MgCd3Zn4O8 (Pm)

The starting structure is that of ZnO (P6_3mc), with 1/8 of the Zn replaced by Mg and 3/8 of the Zn replaced by Cd in one ordered arrangement.

Method
PBEsol: plane-wave DFT (VASP), gave the structure
B3LYP: hybrid DFT (VASP), at the PBEsol geometry
MACE-MPA-0: machine-learned potential, relaxed for itself

Computing times, on virtual CPUs of a shared server
Method | k-points | One run
PBEsol (VASP) | 4×7×2 | not given
rSCAN (Quantum ESPRESSO) | 4×7×2 | 6.8 min on 16 CPUs
B3LYP (VASP) | 2×4×1 | not given
MACE-MPA-0 | n/a | under 1 s on 1 CPU
One run is the wall time to compute the 16-atom cell from scratch, at fixed geometry with those k-points, plus any analysis of its bands, orbitals and charges, which differs between methods.

Properties
Property | PBEsol | B3LYP | MACE-MPA-0
Band gap (eV) | 0.29 | 2.21 | n/a
Formation energy (eV/atom) | −1.432 | n/a | −1.529
Volume per atom (Å³) | 13.39 | n/a | 13.99
Bulk modulus (GPa) | n/a | n/a | 107

The PBEsol gap is so narrow that the bands may be crossed or inverted.

Stability
At 0 K, MACE-MPA-0 finds no imaginary vibration in a supercell of 32 atoms.

Structure
Monoclinic, Pm (No. 6), with a = 5.822 Å, b = 3.348 Å, c = 10.991 Å, β = 90.1°
O 1b (0.832, 1/2, 0.5612), 1b (0.188, 1/2, 0.8238), 1b (0.838, 1/2, 0.0567), 1b (0.169, 1/2, 0.2913), 1a (0.333, 0, 0.5871), 1a (0.644, 0, 0.8311), 1a (0.331, 0, 0.0575), 1a (0.666, 0, 0.2845)
Mg 1a (0.332, 0, 0.7671)
Zn 1b (0.169, 1/2, 0.0023), 1b (0.837, 1/2, 0.2363), 1a (0.666, 0, 0.0077), 1a (0.331, 0, 0.2357)
Cd 1b (0.835, 1/2, 0.7587), 1b (0.176, 1/2, 0.4929), 1a (0.652, 0, 0.4847)

Mg has 4 O at 1.94 to 1.98 Å; Zn has 4 O at 1.94 to 2.02 Å; Cd has 4 O at 2.14 to 2.22 Å.